Computed properties of Hf2CuGe (P21/m)

The starting structure is a calculated one from the Alexandria database (agm003628654).

Method
Structure relaxed by PBEsol in a DFT program. Also run on that structure: the hybrid HSE06. Relaxed separately: the machine-learned potential PET-OMat-S and r2SCAN.

Computing times, on virtual CPUs of a shared AMD EPYC server
Method | k-points | One run
PBEsol | 8×10×5 | 94 s on 1 CPU
r2SCAN | 8×10×5 | 88 s on 1 CPU
HSE06 | 8×10×5 | 67 s on 12 CPUs
HSEsol | 8×10×5 | 65 s on 12 CPUs
PET-OMat-S | n/a | under 1 s on 1 CPU
One run is the wall time to compute the 8-atom cell from scratch, at fixed geometry with those k-points, plus any analysis of its bands, orbitals and charges, which differs between methods.

HSE06 tends to make a metal's bands too wide and its moments too large, so a GGA is often nearer to measurement. The density of states is a broadened average over interpolated bands, and can be 20% or more from the value at the Fermi level itself.

Structure
The crystal is monoclinic (P21/m). Its primitive cell in POSCAR format:
Hf2CuGe
1.0
5.3085 0 -0.0004
0 3.738 0
-2.5842 0 6.9709
Cu Ge Hf
2 2 4
Direct
0.6502 0.75 0.2899
0.3498 0.25 0.7101
0.6562 0.75 0.7901
0.3438 0.25 0.2099
0.2008 0.75 0.4313
0.7992 0.25 0.5687
0.2077 0.75 0.9204
0.7923 0.25 0.0796

Properties
Property | PBEsol | HSE06 | PET-OMat-S | r2SCAN
Formation energy (eV/atom) | −0.508 | n/a | −0.456 | −0.510
Volume per atom (Å³) | 17.29 | n/a | 17.88 | 17.64
Bulk modulus (GPa) | 148 | n/a | 131 | 147
Density of states at E_F (states/eV per atom) | 0.78 | 0.58 | n/a | 0.70
Shear modulus (GPa) | 69 | n/a | 66 | 75
Debye temperature from elasticity (K) | 310 | n/a | 304 | 324
Highest phonon at Γ (cm⁻¹) | 261 | n/a | 247 | 256

It has no band gap in PBEsol, and the states at the Fermi level are mainly Hf d. It has none in HSE06 or HSEsol either.

Stability
At 0 K, PBEsol finds no imaginary vibration at the zone centre.